Relaxed structures: Mn4FeGe3

One point defect at a time was put into Mn4FeGe3: Mn vacancy (8-fold site); Fe vacancy; Ge vacancy. The perfect cell has 32 atoms. Its lattice was held, and the atoms relaxed.

Mn4FeGe3 (P-31m), spin-polarized, relaxed in r2SCAN:
{"group": "P-31m", "cell": {"a": 7.195, "c": 4.952}, "sites": [["Fe", "2d", "1/3", "2/3", 0.5], ["Ge", "6k", 0, 0.3939, 0.7448], ["Mn", "2c", "1/3", "2/3", 0], ["Mn", "6k", 0, 0.2423, 0.25]]}

Mn4FeGe3 (P-31m), spin-polarized, relaxed in PBEsol:
{"group": "P-31m", "cell": {"a": 7.006, "c": 4.828}, "sites": [["Fe", "2d", "1/3", "2/3", 0.5], ["Ge", "6k", 0, 0.3947, 0.7463], ["Mn", "2c", "1/3", "2/3", 0], ["Mn", "6k", 0, 0.2411, 0.2453]]}

A neutral Mn vacancy (8-fold site) in Mn4FeGe3 (P-31m), 32-atom cell, spin-polarized, relaxed in r2SCAN:
{"group": "P312", "cell": {"a": 7.195, "c": 9.904}, "sites": [["Fe", "2h", "1/3", "2/3", 0.2468], ["Fe", "2i", "2/3", "1/3", 0.25], ["Ge", "6l", 0.001, 0.3955, 0.3719], ["Ge", "6l", 0.0092, 0.404, 0.8774], ["Mn", "1d", "1/3", "2/3", 0.5], ["Mn", "1e", "2/3", "1/3", 0], ["Mn", "1f", "2/3", "1/3", 0.5], ["Mn", "6l", 0.2411, 0.0049, 0.128], ["Mn", "6l", 0.2427, 0.0014, 0.6259]]}

A neutral Mn vacancy (8-fold site) in Mn4FeGe3 (P-31m), 32-atom cell, spin-polarized, relaxed in PBEsol:
{"group": "P312", "cell": {"a": 7.006, "c": 9.656}, "sites": [["Fe", "2h", "1/3", "2/3", 0.2446], ["Fe", "2i", "2/3", "1/3", 0.2495], ["Ge", "6l", 0.0008, 0.3955, 0.3715], ["Ge", "6l", 0.0108, 0.4034, 0.8791], ["Mn", "1d", "1/3", "2/3", 0.5], ["Mn", "1e", "2/3", "1/3", 0], ["Mn", "1f", "2/3", "1/3", 0.5], ["Mn", "6l", 0.2398, 0.0052, 0.1281], ["Mn", "6l", 0.2428, 0.0006, 0.6247]]}

A neutral Fe vacancy in Mn4FeGe3 (P-31m), 32-atom cell, spin-polarized, relaxed in r2SCAN:
{"group": "P312", "cell": {"a": 7.195, "c": 9.904}, "sites": [["Fe", "1d", "1/3", "2/3", 0.5], ["Fe", "1e", "2/3", "1/3", 0], ["Fe", "1f", "2/3", "1/3", 0.5], ["Ge", "6l", 0.0012, 0.3954, 0.623], ["Ge", "6l", 0.0047, 0.3982, 0.1201], ["Mn", "2h", "1/3", "2/3", 0.2431], ["Mn", "2i", "2/3", "1/3", 0.2504], ["Mn", "6l", 0.2419, 0.0017, 0.376], ["Mn", "6l", 0.2425, 0.0025, 0.8734]]}

A neutral Fe vacancy in Mn4FeGe3 (P-31m), 32-atom cell, spin-polarized, relaxed in PBEsol:
{"group": "P312", "cell": {"a": 7.006, "c": 9.656}, "sites": [["Fe", "1d", "1/3", "2/3", 0.5], ["Fe", "1e", "2/3", "1/3", 0], ["Fe", "1f", "2/3", "1/3", 0.5], ["Ge", "6l", 0.0006, 0.3953, 0.6239], ["Ge", "6l", 0.0071, 0.3997, 0.1195], ["Mn", "2h", "1/3", "2/3", 0.2436], ["Mn", "2i", "2/3", "1/3", 0.2498], ["Mn", "6l", 0.2415, 0.0024, 0.8696], ["Mn", "6l", 0.2428, 0.0003, 0.3726]]}

A neutral Ge vacancy in Mn4FeGe3 (P-31m), 32-atom cell, spin-polarized, relaxed in r2SCAN:
31
Lattice="7.1951 0 0 -3.5976 6.2312 0 0 0 9.9041" pbc="T T T"
Mn -0.851 1.483 1.228
Mn 2.746 4.748 1.228
Mn 1.778 0 1.256
Ge 4.341 0 1.333
Ge 1.417 2.459 1.275
Ge 5.015 3.772 1.275
Fe 3.57 2.037 2.47
Fe -0.027 4.194 2.47
Mn 5.462 0 3.706
Mn 0.926 1.449 3.716
Ge -1.411 2.454 3.682
Ge 2.187 3.777 3.682
Mn -2.672 4.782 3.716
Mn 3.573 2.045 4.947
Mn -0.024 4.186 4.947
Ge 4.316 0 6.14
Mn 1.725 0 6.243
Mn 6.318 1.494 6.202
Ge 1.415 2.452 6.197
Ge 5.012 3.779 6.197
Mn 2.721 4.737 6.202
Fe 3.599 2.081 7.429
Fe 0.002 4.15 7.429
Mn 5.426 0 8.643
Ge 5.777 2.455 8.64
Ge 2.179 3.776 8.64
Ge 2.84 0 8.653
Mn 0.868 1.505 8.661
Mn 4.465 4.726 8.661
Mn 3.605 2.084 9.903
Mn 0.008 4.147 9.903

A neutral Ge vacancy in Mn4FeGe3 (P-31m), 32-atom cell, spin-polarized, relaxed in PBEsol:
31
Lattice="7.006 0 0 -3.503 6.0674 0 0 0 9.6562" pbc="T T T"
Mn 3.51 2.024 0.003
Mn 0.007 4.043 0.003
Mn 1.673 0 1.143
Mn 6.161 1.428 1.188
Ge 1.397 2.394 1.238
Ge -2.106 3.673 1.238
Mn 2.658 4.639 1.188
Ge 4.154 0 1.301
Fe 3.516 2.066 2.431
Fe 0.013 4.001 2.431
Mn 4.876 0 3.633
Mn 1.023 1.395 3.62
Ge -1.307 2.292 3.608
Ge 2.196 3.776 3.608
Mn -2.48 4.673 3.62
Mn 3.503 2.033 4.806
Mn 0 4.035 4.806
Ge 4.173 0 6.001
Mn 6.159 1.436 6.031
Ge 1.387 2.395 6.028
Ge -2.116 3.672 6.028
Mn 2.656 4.631 6.031
Mn 1.668 0 6.093
Fe 3.502 2.024 7.242
Fe -0.001 4.043 7.242
Ge 2.775 0 8.437
Ge -1.378 2.393 8.43
Ge 2.125 3.674 8.43
Mn 5.321 0 8.468
Mn 0.859 1.48 8.456
Mn -2.644 4.587 8.456
